Relaxed structures: Fe2PtNi

In Fe2PtNi, one Fe atom in 16 was replaced by Al, Zn or Ru. All runs used one cell of 32 atoms, in which the atoms and the lattice relaxed.

Al substituting for Fe in Fe2PtNi (I4/mmm), 1 in 16, spin-polarized, relaxed in PBEsol:
{"group": "P-4m2", "cell": {"a": 7.281, "c": 7.338}, "sites": [["Al", "1d", 0, 0, 0.5], ["Fe", "1a", 0, 0, 0], ["Fe", "1b", 0.5, 0.5, 0], ["Fe", "1c", 0.5, 0.5, 0.5], ["Fe", "2g", 0, 0.5, 0.4987], ["Fe", "2g", 0, 0.5, 0.9977], ["Fe", "4h", 0.2494, 0.2494, 0], ["Fe", "4i", 0.2561, 0.2561, 0.5], ["Ni", "4j", 0, 0.253, 0.2472], ["Ni", "4k", 0.25, 0.5, 0.7503], ["Pt", "4j", 0, 0.2494, 0.7472], ["Pt", "4k", 0.2505, 0.5, 0.248]]}

Al substituting for Fe in Fe2PtNi (I4/mmm), 1 in 16, spin-polarized, relaxed in r2SCAN:
{"group": "P-4m2", "cell": {"a": 7.41, "c": 7.36}, "sites": [["Al", "1d", 0, 0, 0.5], ["Fe", "1a", 0, 0, 0], ["Fe", "1b", 0.5, 0.5, 0], ["Fe", "1c", 0.5, 0.5, 0.5], ["Fe", "2g", 0, 0.5, 0.497], ["Fe", "2g", 0, 0.5, 0.9959], ["Fe", "4h", 0.2469, 0.2469, 0], ["Fe", "4i", 0.2578, 0.2578, 0.5], ["Ni", "4j", 0, 0.2525, 0.2496], ["Ni", "4k", 0.2499, 0.5, 0.7513], ["Pt", "4j", 0, 0.2483, 0.7431], ["Pt", "4k", 0.2506, 0.5, 0.2455]]}

Zn substituting for Fe in Fe2PtNi (I4/mmm), 1 in 16, spin-polarized, relaxed in PBEsol:
{"group": "P-4m2", "cell": {"a": 7.284, "c": 7.335}, "sites": [["Fe", "1a", 0, 0, 0], ["Fe", "1b", 0.5, 0.5, 0], ["Fe", "1c", 0.5, 0.5, 0.5], ["Fe", "2g", 0, 0.5, 0.4991], ["Fe", "2g", 0, 0.5, 0.9982], ["Fe", "4h", 0.2502, 0.2502, 0], ["Fe", "4i", 0.2544, 0.2544, 0.5], ["Ni", "4j", 0, 0.2516, 0.247], ["Ni", "4k", 0.2511, 0.5, 0.7496], ["Pt", "4j", 0, 0.2513, 0.7497], ["Pt", "4k", 0.2501, 0.5, 0.2489], ["Zn", "1d", 0, 0, 0.5]]}

Zn substituting for Fe in Fe2PtNi (I4/mmm), 1 in 16, spin-polarized, relaxed in r2SCAN:
{"group": "P-4m2", "cell": {"a": 7.408, "c": 7.366}, "sites": [["Fe", "1a", 0, 0, 0], ["Fe", "1b", 0.5, 0.5, 0], ["Fe", "1c", 0.5, 0.5, 0.5], ["Fe", "2g", 0, 0.5, 0.4978], ["Fe", "2g", 0, 0.5, 0.9969], ["Fe", "4h", 0.2491, 0.2491, 0], ["Fe", "4i", 0.2546, 0.2546, 0.5], ["Ni", "4j", 0, 0.2511, 0.2486], ["Ni", "4k", 0.251, 0.5, 0.7494], ["Pt", "4j", 0, 0.2501, 0.747], ["Pt", "4k", 0.2501, 0.5, 0.2478], ["Zn", "1d", 0, 0, 0.5]]}

Ru substituting for Fe in Fe2PtNi (I4/mmm), 1 in 16, spin-polarized, relaxed in PBEsol:
{"group": "P-4m2", "cell": {"a": 7.275, "c": 7.385}, "sites": [["Fe", "1a", 0, 0, 0], ["Fe", "1b", 0.5, 0.5, 0], ["Fe", "1c", 0.5, 0.5, 0.5], ["Fe", "2g", 0, 0.5, 0.0015], ["Fe", "2g", 0, 0.5, 0.5], ["Fe", "4h", 0.2508, 0.2508, 0], ["Fe", "4i", 0.2501, 0.2501, 0.5], ["Ni", "4j", 0, 0.25, 0.2492], ["Ni", "4k", 0.2503, 0.5, 0.7506], ["Pt", "4j", 0, 0.2519, 0.753], ["Pt", "4k", 0.2503, 0.5, 0.2502], ["Ru", "1d", 0, 0, 0.5]]}

Ru substituting for Fe in Fe2PtNi (I4/mmm), 1 in 16, spin-polarized, relaxed in r2SCAN:
{"group": "P-4m2", "cell": {"a": 7.385, "c": 7.442}, "sites": [["Fe", "1a", 0, 0, 0], ["Fe", "1b", 0.5, 0.5, 0], ["Fe", "1c", 0.5, 0.5, 0.5], ["Fe", "2g", 0, 0.5, 0.0028], ["Fe", "2g", 0, 0.5, 0.5006], ["Fe", "4h", 0.2521, 0.2521, 0], ["Fe", "4i", 0.2481, 0.2481, 0.5], ["Ni", "4j", 0, 0.2496, 0.2488], ["Ni", "4k", 0.2505, 0.5, 0.7494], ["Pt", "4j", 0, 0.2527, 0.7548], ["Pt", "4k", 0.2501, 0.5, 0.2519], ["Ru", "1d", 0, 0, 0.5]]}
